Crystal record: Ga5N2SbAs2 (P1)

This crystal was modelled from Ga5N2As3 (C2; itself made from GaAs by substitution) by replacing 33.3% of the As by Sb in an ordered pattern.

The geometry is from PBEsol (VASP, 520 eV cutoff). Single-point runs followed with MS2 (GPAW). Values from the machine-learned potential MACE-MPA-0 follow a separate relaxation.

Computing times, on virtual CPUs of a shared server
Method | k-points | One run
PBEsol (VASP) | 8×8×6 | not given
MS2 (GPAW) | 8×8×6 | 31 min on 8 CPUs
MACE-MPA-0 | n/a | under 1 s on 1 CPU
One run is the wall time to compute the 10-atom cell from scratch, at fixed geometry with those k-points, plus any analysis of its bands, orbitals and charges, which differs between methods.

The density of states is a broadened average over interpolated bands, and can be 20% or more from the value at the Fermi level itself. The orbitals' densities at the program's own Fermi level add up to more than the PBEsol density of states. Two such values in three are over 10% too low, and some by half.

Band gap (eV): PBEsol gives 0.00, MS2 gives 0.14
Formation energy (eV/atom): PBEsol gives −0.191, MACE-MPA-0 gives −0.147
Volume per atom (Å³): PBEsol gives 18.14, MACE-MPA-0 gives 19.15
Bulk modulus (GPa): MACE-MPA-0 gives 60
Density of states within 0.4 eV of E_F (states/eV per atom): PBEsol gives 0.01

It has no band gap in PBEsol.

At 0 K, MACE-MPA-0 finds no imaginary vibration in a supercell of 80 atoms. Its PBEsol energy of mixing from Ga5N2As3 and Ga5N2Sb3 in the C2 structure is +16 meV/atom.

The crystal is triclinic (P1). Its primitive cell in fractional coordinates:
a, b, c = 6.362, 6.374, 8.262 Å; α, β, γ = 129.27°, 129.17°, 48.81°
N 0.4533 0.1483 0.4145
N 0.8445 0.5438 0.5774
Ga 0.7446 0.9585 0.644
Ga 0.0429 0.2363 0.3497
Ga 0.1221 0.4666 0.86
Ga 0.4928 0.4977 0.4885
Ga 0.5855 0.8521 0.1567
Sb 0.2468 0.9426 0.7859
As 0.6486 0.3464 0.0009
As 0.0689 0.7577 0.2223